Relaxed structures: GaAl3N4

Hydrostatic pressure was applied to GaAl3N4. The atoms and the lattice relaxed at each pressure.

GaAl3N4 (R3m), relaxed in vdW-DF3-opt1 (Quantum ESPRESSO):
{"group": "R3m", "cell": {"a": 3.128, "c": 30.646}, "sites": [["Al", "3a", 0, 0, 0.2491], ["Al", "3a", 0, 0, 0.5], ["Al", "3a", 0, 0, 0.7507], ["Ga", "3a", 0, 0, 0.0002], ["N", "3a", 0, 0, 0.0641], ["N", "3a", 0, 0, 0.3109], ["N", "3a", 0, 0, 0.5622], ["N", "3a", 0, 0, 0.8128]]}

GaAl3N4 (R3m), at 4 GPa, relaxed in r2SCAN (VASP):
{"group": "R3m", "cell": {"a": 3.093, "c": 30.318}, "sites": [["Al", "3a", 0, 0, 0.249], ["Al", "3a", 0, 0, 0.5], ["Al", "3a", 0, 0, 0.7509], ["Ga", "3a", 0, 0, 0.0001], ["N", "3a", 0, 0, 0.0644], ["N", "3a", 0, 0, 0.3106], ["N", "3a", 0, 0, 0.5621], ["N", "3a", 0, 0, 0.8129]]}

GaAl3N4 (R3m), at 4 GPa, relaxed in PBEsol (VASP):
{"group": "R3m", "cell": {"a": 3.097, "c": 30.337}, "sites": [["Al", "3a", 0, 0, 0.2491], ["Al", "3a", 0, 0, 0.5], ["Al", "3a", 0, 0, 0.7508], ["Ga", "3a", 0, 0, 0.0001], ["N", "3a", 0, 0, 0.0641], ["N", "3a", 0, 0, 0.3109], ["N", "3a", 0, 0, 0.5621], ["N", "3a", 0, 0, 0.8129]]}

GaAl3N4 (R3m), at 4 GPa, relaxed in vdW-DF3-opt1 (Quantum ESPRESSO):
{"group": "R3m", "cell": {"a": 3.107, "c": 30.444}, "sites": [["Al", "3a", 0, 0, 0.2493], ["Al", "3a", 0, 0, 0.5], ["Al", "3a", 0, 0, 0.7509], ["Ga", "3a", 0, 0, 0.9998], ["N", "3a", 0, 0, 0.1872], ["N", "3a", 0, 0, 0.4378], ["N", "3a", 0, 0, 0.6891], ["N", "3a", 0, 0, 0.9359]]}

GaAl3N4 (R3m), at 8 GPa, relaxed in r2SCAN (VASP):
{"group": "R3m", "cell": {"a": 3.076, "c": 30.145}, "sites": [["Al", "3a", 0, 0, 0.249], ["Al", "3a", 0, 0, 0.5], ["Al", "3a", 0, 0, 0.7509], ["Ga", "3a", 0, 0, 0.0001], ["N", "3a", 0, 0, 0.0644], ["N", "3a", 0, 0, 0.3106], ["N", "3a", 0, 0, 0.5621], ["N", "3a", 0, 0, 0.813]]}

GaAl3N4 (R3m), at 8 GPa, relaxed in PBEsol (VASP):
{"group": "R3m", "cell": {"a": 3.078, "c": 30.156}, "sites": [["Al", "3a", 0, 0, 0.2492], ["Al", "3a", 0, 0, 0.5], ["Al", "3a", 0, 0, 0.7509], ["Ga", "3a", 0, 0, 0.9999], ["N", "3a", 0, 0, 0.1871], ["N", "3a", 0, 0, 0.4379], ["N", "3a", 0, 0, 0.6891], ["N", "3a", 0, 0, 0.9359]]}

GaAl3N4 (R3m), at 8 GPa, relaxed in vdW-DF3-opt1 (Quantum ESPRESSO):
{"group": "R3m", "cell": {"a": 3.088, "c": 30.258}, "sites": [["Al", "3a", 0, 0, 0.2493], ["Al", "3a", 0, 0, 0.5], ["Al", "3a", 0, 0, 0.7509], ["Ga", "3a", 0, 0, 0.9998], ["N", "3a", 0, 0, 0.1871], ["N", "3a", 0, 0, 0.4379], ["N", "3a", 0, 0, 0.6891], ["N", "3a", 0, 0, 0.9359]]}

GaAl3N4 (R3m), at 12 GPa, relaxed in r2SCAN (VASP):
{"group": "R3m", "cell": {"a": 3.059, "c": 29.983}, "sites": [["Al", "3a", 0, 0, 0.2489], ["Al", "3a", 0, 0, 0.5], ["Al", "3a", 0, 0, 0.7509], ["Ga", "3a", 0, 0, 0.0002], ["N", "3a", 0, 0, 0.0644], ["N", "3a", 0, 0, 0.3106], ["N", "3a", 0, 0, 0.562], ["N", "3a", 0, 0, 0.813]]}

GaAl3N4 (R3m), at 12 GPa, relaxed in PBEsol (VASP):
{"group": "R3m", "cell": {"a": 3.061, "c": 29.987}, "sites": [["Al", "3a", 0, 0, 0.2492], ["Al", "3a", 0, 0, 0.5], ["Al", "3a", 0, 0, 0.751], ["Ga", "3a", 0, 0, 0.9998], ["N", "3a", 0, 0, 0.1871], ["N", "3a", 0, 0, 0.4379], ["N", "3a", 0, 0, 0.6892], ["N", "3a", 0, 0, 0.9358]]}

GaAl3N4 (R3m), at 12 GPa, relaxed in vdW-DF3-opt1 (Quantum ESPRESSO):
{"group": "R3m", "cell": {"a": 3.07, "c": 30.085}, "sites": [["Al", "3a", 0, 0, 0.2493], ["Al", "3a", 0, 0, 0.5], ["Al", "3a", 0, 0, 0.7509], ["Ga", "3a", 0, 0, 0.9998], ["N", "3a", 0, 0, 0.1871], ["N", "3a", 0, 0, 0.4379], ["N", "3a", 0, 0, 0.6891], ["N", "3a", 0, 0, 0.9359]]}
